Relaxed structures: MgCdO2

In MgCdO2, every Mg atom was replaced by Ca or Ba. Each began in the structure of MgCdO2, and the atoms and the lattice relaxed within its symmetry.

MgCdO2 (R-3m), relaxed in LAK (VASP):
{"group": "R-3m", "cell": {"a": 3.163, "c": 15.922}, "sites": [["Cd", "3b", 0, 0, 0.5], ["Mg", "3a", 0, 0, 0], ["O", "6c", 0, 0, 0.2616]]}

MgCdO2 (R-3m), relaxed in LDA (CP2K):
{"group": "R-3m", "cell": {"a": 3.126, "c": 15.622}, "sites": [["Cd", "3b", 0, 0, 0.5], ["Mg", "3a", 0, 0, 0], ["O", "6c", 0, 0, 0.2605]]}

CaCdO2 (R-3m), relaxed in r2SCAN (our DFT code):
{"group": "R-3m", "cell": {"a": 3.382, "c": 16.148}, "sites": [["Ca", "3a", 0, 0, 0], ["Cd", "3b", 0, 0, 0.5], ["O", "6c", 0, 0, 0.2508]]}

CaCdO2 (R-3m), relaxed in PBEsol (our DFT code):
{"group": "R-3m", "cell": {"a": 3.372, "c": 16.003}, "sites": [["Ca", "3a", 0, 0, 0], ["Cd", "3b", 0, 0, 0.5], ["O", "6c", 0, 0, 0.2511]]}

CaCdO2 (R-3m), relaxed in LAK (VASP):
{"group": "R-3m", "cell": {"a": 3.424, "c": 16.405}, "sites": [["Ca", "3a", 0, 0, 0], ["Cd", "3b", 0, 0, 0.5], ["O", "6c", 0, 0, 0.2514]]}

CaCdO2 (R-3m), relaxed in LDA (CP2K):
{"group": "R-3m", "cell": {"a": 3.351, "c": 15.883}, "sites": [["Ca", "3a", 0, 0, 0], ["Cd", "3b", 0, 0, 0.5], ["O", "6c", 0, 0, 0.2514]]}

BaCdO2 (R-3m), unstable to distortion according to a learned potential, relaxed in r2SCAN (our DFT code):
{"group": "R-3m", "cell": {"a": 3.645, "c": 17.283}, "sites": [["Ba", "3a", 0, 0, 0], ["Cd", "3b", 0, 0, 0.5], ["O", "6c", 0, 0, 0.2389]]}

BaCdO2 (R-3m), unstable to distortion according to a learned potential, relaxed in PBEsol (our DFT code):
{"group": "R-3m", "cell": {"a": 3.633, "c": 17.019}, "sites": [["Ba", "3a", 0, 0, 0], ["Cd", "3b", 0, 0, 0.5], ["O", "6c", 0, 0, 0.2394]]}

BaCdO2 (R-3m), unstable to distortion according to a learned potential, relaxed in LAK (VASP):
{"group": "R-3m", "cell": {"a": 3.7, "c": 17.577}, "sites": [["Ba", "3a", 0, 0, 0], ["Cd", "3b", 0, 0, 0.5], ["O", "6c", 0, 0, 0.2398]]}
